Relaxed structures: ScS

A uniaxial stress strained ScS along [001]. Positive strain is tensile. The atoms and the rest of the lattice relaxed, so that the only stress is the imposed one.

ScS (Fm-3m), relaxed in optB86b-vdW (VASP):
{"group": "Fm-3m", "cell": {"a": 5.187}, "sites": [["S", "4b", 0, 0, 0.5], ["Sc", "4a", 0, 0, 0]]}

ScS (Fm-3m), relaxed in M06-SX (VASP):
{"group": "Fm-3m", "cell": {"a": 5.201}, "sites": [["S", "4b", 0, 0, 0.5], ["Sc", "4a", 0, 0, 0]]}

ScS (Fm-3m), -0.75% uniaxial strain along [001], relaxed in r2SCAN (our DFT code):
{"group": "I4/mmm", "cell": {"a": 3.686, "c": 5.169}, "sites": [["S", "2b", 0, 0, 0.5], ["Sc", "2a", 0, 0, 0]]}

ScS (Fm-3m), -0.75% uniaxial strain along [001], relaxed in PBEsol (our DFT code):
{"group": "I4/mmm", "cell": {"a": 3.641, "c": 5.108}, "sites": [["S", "2b", 0, 0, 0.5], ["Sc", "2a", 0, 0, 0]]}

ScS (Fm-3m), -0.75% uniaxial strain along [001], relaxed in SOGGA (VASP):
{"group": "I4/mmm", "cell": {"a": 3.632, "c": 5.095}, "sites": [["S", "2b", 0, 0, 0.5], ["Sc", "2a", 0, 0, 0]]}

ScS (Fm-3m), -0.75% uniaxial strain along [001], relaxed in optB86b-vdW (VASP):
{"group": "I4/mmm", "cell": {"a": 3.67, "c": 5.148}, "sites": [["S", "2b", 0, 0, 0.5], ["Sc", "2a", 0, 0, 0]]}

ScS (Fm-3m), -0.75% uniaxial strain along [001], relaxed in LAK (VASP):
{"group": "I4/mmm", "cell": {"a": 3.727, "c": 5.228}, "sites": [["S", "2b", 0, 0, 0.5], ["Sc", "2a", 0, 0, 0]]}

ScS (Fm-3m), -0.75% uniaxial strain along [001], relaxed in HSE06 (our DFT code):
{"group": "I4/mmm", "cell": {"a": 3.669, "c": 5.145}, "sites": [["S", "2b", 0, 0, 0.5], ["Sc", "2a", 0, 0, 0]]}

ScS (Fm-3m), -0.75% uniaxial strain along [001], relaxed in M06-SX (VASP):
{"group": "I4/mmm", "cell": {"a": 3.68, "c": 5.162}, "sites": [["S", "2b", 0, 0, 0.5], ["Sc", "2a", 0, 0, 0]]}

ScS (Fm-3m), -0.75% uniaxial strain along [001], relaxed in rev-vdW-DF2 (CP2K):
{"group": "I4/mmm", "cell": {"a": 3.665, "c": 5.141}, "sites": [["S", "2b", 0, 0, 0.5], ["Sc", "2a", 0, 0, 0]]}

ScS (Fm-3m), -1.5% uniaxial strain along [001], relaxed in r2SCAN (our DFT code):
{"group": "I4/mmm", "cell": {"a": 3.688, "c": 5.13}, "sites": [["S", "2b", 0, 0, 0.5], ["Sc", "2a", 0, 0, 0]]}

ScS (Fm-3m), -1.5% uniaxial strain along [001], relaxed in PBEsol (our DFT code):
{"group": "I4/mmm", "cell": {"a": 3.644, "c": 5.069}, "sites": [["S", "2b", 0, 0, 0.5], ["Sc", "2a", 0, 0, 0]]}

ScS (Fm-3m), -1.5% uniaxial strain along [001], relaxed in SOGGA (VASP):
{"group": "I4/mmm", "cell": {"a": 3.634, "c": 5.057}, "sites": [["S", "2b", 0, 0, 0.5], ["Sc", "2a", 0, 0, 0]]}

ScS (Fm-3m), -1.5% uniaxial strain along [001], relaxed in optB86b-vdW (VASP):
{"group": "I4/mmm", "cell": {"a": 3.672, "c": 5.109}, "sites": [["S", "2b", 0, 0, 0.5], ["Sc", "2a", 0, 0, 0]]}

ScS (Fm-3m), -1.5% uniaxial strain along [001], relaxed in LAK (VASP):
{"group": "I4/mmm", "cell": {"a": 3.73, "c": 5.188}, "sites": [["S", "2b", 0, 0, 0.5], ["Sc", "2a", 0, 0, 0]]}

ScS (Fm-3m), -1.5% uniaxial strain along [001], relaxed in HSE06 (our DFT code):
{"group": "I4/mmm", "cell": {"a": 3.673, "c": 5.107}, "sites": [["S", "2b", 0, 0, 0.5], ["Sc", "2a", 0, 0, 0]]}

ScS (Fm-3m), -1.5% uniaxial strain along [001], relaxed in M06-SX (VASP):
{"group": "I4/mmm", "cell": {"a": 3.682, "c": 5.123}, "sites": [["S", "2b", 0, 0, 0.5], ["Sc", "2a", 0, 0, 0]]}

ScS (Fm-3m), -1.5% uniaxial strain along [001], relaxed in rev-vdW-DF2 (CP2K):
{"group": "I4/mmm", "cell": {"a": 3.668, "c": 5.102}, "sites": [["S", "2b", 0, 0, 0.5], ["Sc", "2a", 0, 0, 0]]}

ScS (Fm-3m), -2.25% uniaxial strain along [001], relaxed in r2SCAN (our DFT code):
{"group": "I4/mmm", "cell": {"a": 3.691, "c": 5.091}, "sites": [["S", "2b", 0, 0, 0.5], ["Sc", "2a", 0, 0, 0]]}

ScS (Fm-3m), -2.25% uniaxial strain along [001], relaxed in PBEsol (our DFT code):
{"group": "I4/mmm", "cell": {"a": 3.646, "c": 5.031}, "sites": [["S", "2b", 0, 0, 0.5], ["Sc", "2a", 0, 0, 0]]}

ScS (Fm-3m), -2.25% uniaxial strain along [001], relaxed in SOGGA (VASP):
{"group": "I4/mmm", "cell": {"a": 3.637, "c": 5.018}, "sites": [["S", "2b", 0, 0, 0.5], ["Sc", "2a", 0, 0, 0]]}

ScS (Fm-3m), -2.25% uniaxial strain along [001], relaxed in optB86b-vdW (VASP):
{"group": "I4/mmm", "cell": {"a": 3.675, "c": 5.07}, "sites": [["S", "2b", 0, 0, 0.5], ["Sc", "2a", 0, 0, 0]]}

ScS (Fm-3m), -2.25% uniaxial strain along [001], relaxed in LAK (VASP):
{"group": "I4/mmm", "cell": {"a": 3.733, "c": 5.149}, "sites": [["S", "2b", 0, 0, 0.5], ["Sc", "2a", 0, 0, 0]]}

ScS (Fm-3m), -2.25% uniaxial strain along [001], relaxed in HSE06 (our DFT code):
{"group": "I4/mmm", "cell": {"a": 3.677, "c": 5.068}, "sites": [["S", "2b", 0, 0, 0.5], ["Sc", "2a", 0, 0, 0]]}

ScS (Fm-3m), -2.25% uniaxial strain along [001], relaxed in M06-SX (VASP):
{"group": "I4/mmm", "cell": {"a": 3.686, "c": 5.084}, "sites": [["S", "2b", 0, 0, 0.5], ["Sc", "2a", 0, 0, 0]]}

ScS (Fm-3m), -2.25% uniaxial strain along [001], relaxed in rev-vdW-DF2 (CP2K):
{"group": "I4/mmm", "cell": {"a": 3.671, "c": 5.064}, "sites": [["S", "2b", 0, 0, 0.5], ["Sc", "2a", 0, 0, 0]]}

ScS (Fm-3m), -2.25% uniaxial strain along [001], other dimensions held, relaxed in r2SCAN (our DFT code):
{"group": "I4/mmm", "cell": {"a": 3.683, "c": 5.091}, "sites": [["S", "2b", 0, 0, 0.5], ["Sc", "2a", 0, 0, 0]]}

ScS (Fm-3m), -2.25% uniaxial strain along [001], other dimensions held, relaxed in PBEsol (our DFT code):
{"group": "I4/mmm", "cell": {"a": 3.639, "c": 5.031}, "sites": [["S", "2b", 0, 0, 0.5], ["Sc", "2a", 0, 0, 0]]}

ScS (Fm-3m), -2.25% uniaxial strain along [001], other dimensions held, relaxed in SOGGA (VASP):
{"group": "I4/mmm", "cell": {"a": 3.63, "c": 5.018}, "sites": [["S", "2b", 0, 0, 0.5], ["Sc", "2a", 0, 0, 0]]}

ScS (Fm-3m), -2.25% uniaxial strain along [001], other dimensions held, relaxed in optB86b-vdW (VASP):
{"group": "I4/mmm", "cell": {"a": 3.668, "c": 5.07}, "sites": [["S", "2b", 0, 0, 0.5], ["Sc", "2a", 0, 0, 0]]}

ScS (Fm-3m), -2.25% uniaxial strain along [001], other dimensions held, relaxed in LAK (VASP):
{"group": "I4/mmm", "cell": {"a": 3.724, "c": 5.149}, "sites": [["S", "2b", 0, 0, 0.5], ["Sc", "2a", 0, 0, 0]]}

ScS (Fm-3m), -2.25% uniaxial strain along [001], other dimensions held, relaxed in HSE06 (our DFT code):
{"group": "I4/mmm", "cell": {"a": 3.666, "c": 5.068}, "sites": [["S", "2b", 0, 0, 0.5], ["Sc", "2a", 0, 0, 0]]}

ScS (Fm-3m), -2.25% uniaxial strain along [001], other dimensions held, relaxed in M06-SX (VASP):
{"group": "I4/mmm", "cell": {"a": 3.678, "c": 5.084}, "sites": [["S", "2b", 0, 0, 0.5], ["Sc", "2a", 0, 0, 0]]}

ScS (Fm-3m), -2.25% uniaxial strain along [001], other dimensions held, relaxed in rev-vdW-DF2 (CP2K):
{"group": "I4/mmm", "cell": {"a": 3.663, "c": 5.064}, "sites": [["S", "2b", 0, 0, 0.5], ["Sc", "2a", 0, 0, 0]]}
